Relaxed structures: Cd7S5Te2

In Cd7S5Te2, every Cd atom was replaced by Zn or Hg. Each began in the structure of Cd7S5Te2, and the atoms and the lattice relaxed within its symmetry.

Cd7S5Te2 (R3m), relaxed in PBEsol:
{"group": "R3m", "cell": {"a": 4.244, "c": 73.19}, "sites": [["Cd", "3a", 0, 0, 0.0029], ["Cd", "3a", 0, 0, 0.1368], ["Cd", "3a", 0, 0, 0.2914], ["Cd", "3a", 0, 0, 0.4257], ["Cd", "3a", 0, 0, 0.5697], ["Cd", "3a", 0, 0, 0.7143], ["Cd", "3a", 0, 0, 0.8584], ["S", "3a", 0, 0, 0.1026], ["S", "3a", 0, 0, 0.3912], ["S", "3a", 0, 0, 0.5355], ["S", "3a", 0, 0, 0.6798], ["S", "3a", 0, 0, 0.9683], ["Te", "3a", 0, 0, 0.2531], ["Te", "3a", 0, 0, 0.8202]]}

Cd7S5Te2 (R3m), relaxed in HSE06:
{"group": "R3m", "cell": {"a": 4.291, "c": 73.939}, "sites": [["Cd", "3a", 0, 0, 0.0028], ["Cd", "3a", 0, 0, 0.137], ["Cd", "3a", 0, 0, 0.2912], ["Cd", "3a", 0, 0, 0.4258], ["Cd", "3a", 0, 0, 0.5698], ["Cd", "3a", 0, 0, 0.7143], ["Cd", "3a", 0, 0, 0.8584], ["S", "3a", 0, 0, 0.1028], ["S", "3a", 0, 0, 0.3913], ["S", "3a", 0, 0, 0.5355], ["S", "3a", 0, 0, 0.6798], ["S", "3a", 0, 0, 0.9683], ["Te", "3a", 0, 0, 0.2529], ["Te", "3a", 0, 0, 0.8201]]}

Zn7S5Te2 (R3m), relaxed in PBEsol:
{"group": "R3m", "cell": {"a": 3.932, "c": 67.593}, "sites": [["S", "3a", 0, 0, 0.1026], ["S", "3a", 0, 0, 0.3913], ["S", "3a", 0, 0, 0.5356], ["S", "3a", 0, 0, 0.6799], ["S", "3a", 0, 0, 0.9685], ["Te", "3a", 0, 0, 0.2528], ["Te", "3a", 0, 0, 0.8199], ["Zn", "3a", 0, 0, 0.003], ["Zn", "3a", 0, 0, 0.1366], ["Zn", "3a", 0, 0, 0.2915], ["Zn", "3a", 0, 0, 0.4257], ["Zn", "3a", 0, 0, 0.5696], ["Zn", "3a", 0, 0, 0.7143], ["Zn", "3a", 0, 0, 0.8586]]}

Zn7S5Te2 (R3m), relaxed in HSE06:
{"group": "R3m", "cell": {"a": 3.983, "c": 68.444}, "sites": [["S", "3a", 0, 0, 0.1027], ["S", "3a", 0, 0, 0.3913], ["S", "3a", 0, 0, 0.5356], ["S", "3a", 0, 0, 0.6799], ["S", "3a", 0, 0, 0.9685], ["Te", "3a", 0, 0, 0.2527], ["Te", "3a", 0, 0, 0.8198], ["Zn", "3a", 0, 0, 0.0029], ["Zn", "3a", 0, 0, 0.1368], ["Zn", "3a", 0, 0, 0.2914], ["Zn", "3a", 0, 0, 0.4257], ["Zn", "3a", 0, 0, 0.5696], ["Zn", "3a", 0, 0, 0.7143], ["Zn", "3a", 0, 0, 0.8586]]}

Hg7S5Te2 (R3m), relaxed in PBEsol:
{"group": "R3m", "cell": {"a": 4.273, "c": 73.826}, "sites": [["Hg", "3a", 0, 0, 0.0029], ["Hg", "3a", 0, 0, 0.1369], ["Hg", "3a", 0, 0, 0.2911], ["Hg", "3a", 0, 0, 0.4259], ["Hg", "3a", 0, 0, 0.5695], ["Hg", "3a", 0, 0, 0.7144], ["Hg", "3a", 0, 0, 0.8583], ["S", "3a", 0, 0, 0.103], ["S", "3a", 0, 0, 0.3913], ["S", "3a", 0, 0, 0.5356], ["S", "3a", 0, 0, 0.6797], ["S", "3a", 0, 0, 0.9682], ["Te", "3a", 0, 0, 0.253], ["Te", "3a", 0, 0, 0.8203]]}

Hg7S5Te2 (R3m), relaxed in HSE06:
{"group": "R3m", "cell": {"a": 4.314, "c": 74.236}, "sites": [["Hg", "3a", 0, 0, 0.0026], ["Hg", "3a", 0, 0, 0.1373], ["Hg", "3a", 0, 0, 0.2906], ["Hg", "3a", 0, 0, 0.426], ["Hg", "3a", 0, 0, 0.5697], ["Hg", "3a", 0, 0, 0.7143], ["Hg", "3a", 0, 0, 0.8581], ["S", "3a", 0, 0, 0.1032], ["S", "3a", 0, 0, 0.3915], ["S", "3a", 0, 0, 0.5357], ["S", "3a", 0, 0, 0.6798], ["S", "3a", 0, 0, 0.9681], ["Te", "3a", 0, 0, 0.2527], ["Te", "3a", 0, 0, 0.8202]]}

Hg7S5Te2 (R3m), held on the lattice of Cd7S5Te2, relaxed in r2SCAN:
{"group": "R3m", "cell": {"a": 4.288, "c": 73.773}, "sites": [["Hg", "3a", 0, 0, 0.1418], ["Hg", "3a", 0, 0, 0.2856], ["Hg", "3a", 0, 0, 0.4304], ["Hg", "3a", 0, 0, 0.5741], ["Hg", "3a", 0, 0, 0.7087], ["Hg", "3a", 0, 0, 0.8632], ["Hg", "3a", 0, 0, 0.9969], ["S", "3a", 0, 0, 0.0318], ["S", "3a", 0, 0, 0.3203], ["S", "3a", 0, 0, 0.4644], ["S", "3a", 0, 0, 0.6088], ["S", "3a", 0, 0, 0.8972], ["Te", "3a", 0, 0, 0.1798], ["Te", "3a", 0, 0, 0.747]]}

Hg7S5Te2 (R3m), held on the lattice of Cd7S5Te2, relaxed in PBEsol:
{"group": "R3m", "cell": {"a": 4.244, "c": 73.191}, "sites": [["Hg", "3a", 0, 0, 0.1417], ["Hg", "3a", 0, 0, 0.2856], ["Hg", "3a", 0, 0, 0.4305], ["Hg", "3a", 0, 0, 0.5741], ["Hg", "3a", 0, 0, 0.7087], ["Hg", "3a", 0, 0, 0.8632], ["Hg", "3a", 0, 0, 0.997], ["S", "3a", 0, 0, 0.0318], ["S", "3a", 0, 0, 0.3203], ["S", "3a", 0, 0, 0.4645], ["S", "3a", 0, 0, 0.6088], ["S", "3a", 0, 0, 0.8972], ["Te", "3a", 0, 0, 0.1797], ["Te", "3a", 0, 0, 0.7469]]}

Hg7S5Te2 (R3m), held on the lattice of Cd7S5Te2, relaxed in HSE06:
{"group": "R3m", "cell": {"a": 4.291, "c": 73.943}, "sites": [["Hg", "3a", 0, 0, 0.1419], ["Hg", "3a", 0, 0, 0.2857], ["Hg", "3a", 0, 0, 0.4303], ["Hg", "3a", 0, 0, 0.574], ["Hg", "3a", 0, 0, 0.7092], ["Hg", "3a", 0, 0, 0.8628], ["Hg", "3a", 0, 0, 0.9973], ["S", "3a", 0, 0, 0.0319], ["S", "3a", 0, 0, 0.3202], ["S", "3a", 0, 0, 0.4643], ["S", "3a", 0, 0, 0.6086], ["S", "3a", 0, 0, 0.8969], ["Te", "3a", 0, 0, 0.1798], ["Te", "3a", 0, 0, 0.7472]]}
